Tetragonal In5Sb4Bi from first principles

The starting structure is that of InSb (F-43m), with 1/5 of the Sb replaced by Bi in one ordered arrangement.

Structure relaxed by PBE in a DFT program. Relaxed separately: the machine-learned potential PET-OMAD-S.

Computing times, on virtual CPUs of a shared Intel Xeon (Granite Rapids) server
Method | k-points | One run
PBE | 7×7×7 | 3.6 min on 2 CPUs
r2SCAN+SOC | 7×7×7 | 12 min on 4 CPUs
HSE03 | 4×4×4 | 2.8 min on 8 CPUs
PET-OMAD-S | n/a | under 1 s on 1 CPU
One run is the wall time to compute the 10-atom cell from scratch, at fixed geometry with those k-points, plus any analysis of its bands, orbitals and charges, which differs between methods.

The crystal is tetragonal (I-4m2). Its primitive cell in extended XYZ format, in Å:
10
Lattice="0 -4.7255 0 -4.7255 0 0 2.3628 -2.3628 -16.6716" pbc="T T T"
In 0 -4.726 -6.589
In -2.363 -2.363 -10.082
In 0 -4.726 -13.381
In 0 0 0
In -2.363 -2.363 -3.291
Sb 0 -2.363 -11.732
Sb -2.363 -4.726 -15.026
Sb -2.363 -4.726 -1.645
Sb 0 -2.363 -4.94
Bi -2.363 -4.726 -8.336

At 0 K, PBE finds no imaginary vibration at the zone centre.

Method | Formation energy (eV/atom) | Volume per atom (Å³) | Bulk modulus (GPa) | Highest TO phonon at Γ (cm⁻¹)
PBE | −0.094 | 37.23 | n/a | 168
PET-OMAD-S | −0.049 | 35.19 | 43 | 177

It has no band gap in PBE.